Relaxed structures: La2SnBr2

In La2SnBr2, every Sn atom was replaced by Si or Ge. Each began in the structure of La2SnBr2, and the atoms and the lattice relaxed within its symmetry.

La2SnBr2 (R-3m), relaxed in r2SCAN+rVV10 (VASP):
{"group": "R-3m", "cell": {"a": 4.554, "c": 29.877}, "sites": [["Br", "6c", 0, 0, 0.2161], ["La", "6c", 0, 0, 0.3946], ["Sn", "3a", 0, 0, 0]]}

La2SnBr2 (R-3m), relaxed in optB88-vdW (CP2K):
{"group": "R-3m", "cell": {"a": 4.582, "c": 29.861}, "sites": [["Br", "6c", 0, 0, 0.2146], ["La", "6c", 0, 0, 0.3952], ["Sn", "3a", 0, 0, 0]]}

La2SiBr2 (R-3m), relaxed in rVV10 (our DFT code):
{"group": "R-3m", "cell": {"a": 4.424, "c": 29.658}, "sites": [["Br", "6c", 0, 0, 0.2153], ["La", "6c", 0, 0, 0.3909], ["Si", "3a", 0, 0, 0]]}

La2SiBr2 (R-3m), relaxed in r2SCAN+D3(BJ) (our DFT code):
{"group": "R-3m", "cell": {"a": 4.399, "c": 29.948}, "sites": [["Br", "6c", 0, 0, 0.2174], ["La", "6c", 0, 0, 0.3902], ["Si", "3a", 0, 0, 0]]}

La2SiBr2 (R-3m), relaxed in r2SCAN+rVV10 (VASP):
{"group": "R-3m", "cell": {"a": 4.398, "c": 29.867}, "sites": [["Br", "6c", 0, 0, 0.217], ["La", "6c", 0, 0, 0.3904], ["Si", "3a", 0, 0, 0]]}

La2SiBr2 (R-3m), relaxed in optB88-vdW (CP2K):
{"group": "R-3m", "cell": {"a": 4.412, "c": 29.856}, "sites": [["Br", "6c", 0, 0, 0.2159], ["La", "6c", 0, 0, 0.3905], ["Si", "3a", 0, 0, 0]]}

La2GeBr2 (R-3m), relaxed in HSE06+D3 (VASP):
{"group": "R-3m", "cell": {"a": 4.406, "c": 30.266}, "sites": [["Br", "6c", 0, 0, 0.2192], ["Ge", "3a", 0, 0, 0], ["La", "6c", 0, 0, 0.3894]]}

La2GeBr2 (R-3m), relaxed in rVV10 (our DFT code):
{"group": "R-3m", "cell": {"a": 4.447, "c": 29.594}, "sites": [["Br", "6c", 0, 0, 0.2152], ["Ge", "3a", 0, 0, 0], ["La", "6c", 0, 0, 0.3914]]}

La2GeBr2 (R-3m), relaxed in r2SCAN+rVV10 (VASP):
{"group": "R-3m", "cell": {"a": 4.409, "c": 29.775}, "sites": [["Br", "6c", 0, 0, 0.2169], ["Ge", "3a", 0, 0, 0], ["La", "6c", 0, 0, 0.3905]]}

La2GeBr2 (R-3m), relaxed in optB88-vdW (CP2K):
{"group": "R-3m", "cell": {"a": 4.435, "c": 29.828}, "sites": [["Br", "6c", 0, 0, 0.2157], ["Ge", "3a", 0, 0, 0], ["La", "6c", 0, 0, 0.391]]}

La2GeBr2 (R-3m), held on the lattice of La2SnBr2, relaxed in HSE06+D3 (VASP):
{"group": "R-3m", "cell": {"a": 4.547, "c": 30.388}, "sites": [["Br", "6c", 0, 0, 0.2228], ["Ge", "3a", 0, 0, 0], ["La", "6c", 0, 0, 0.3881]]}

La2GeBr2 (R-3m), held on the lattice of La2SnBr2, relaxed in rVV10 (our DFT code):
{"group": "R-3m", "cell": {"a": 4.594, "c": 29.553}, "sites": [["Br", "6c", 0, 0, 0.2182], ["Ge", "3a", 0, 0, 0], ["La", "6c", 0, 0, 0.3905]]}

La2GeBr2 (R-3m), held on the lattice of La2SnBr2, relaxed in r2SCAN+D3(BJ) (our DFT code):
{"group": "R-3m", "cell": {"a": 4.557, "c": 29.909}, "sites": [["Br", "6c", 0, 0, 0.2207], ["Ge", "3a", 0, 0, 0], ["La", "6c", 0, 0, 0.3891]]}

La2GeBr2 (R-3m), held on the lattice of La2SnBr2, relaxed in r2SCAN+rVV10 (VASP):
{"group": "R-3m", "cell": {"a": 4.555, "c": 29.871}, "sites": [["Br", "6c", 0, 0, 0.2205], ["Ge", "3a", 0, 0, 0], ["La", "6c", 0, 0, 0.3892]]}

La2GeBr2 (R-3m), held on the lattice of La2SnBr2, relaxed in optB88-vdW (CP2K):
{"group": "R-3m", "cell": {"a": 4.581, "c": 29.862}, "sites": [["Br", "6c", 0, 0, 0.2189], ["Ge", "3a", 0, 0, 0], ["La", "6c", 0, 0, 0.3899]]}
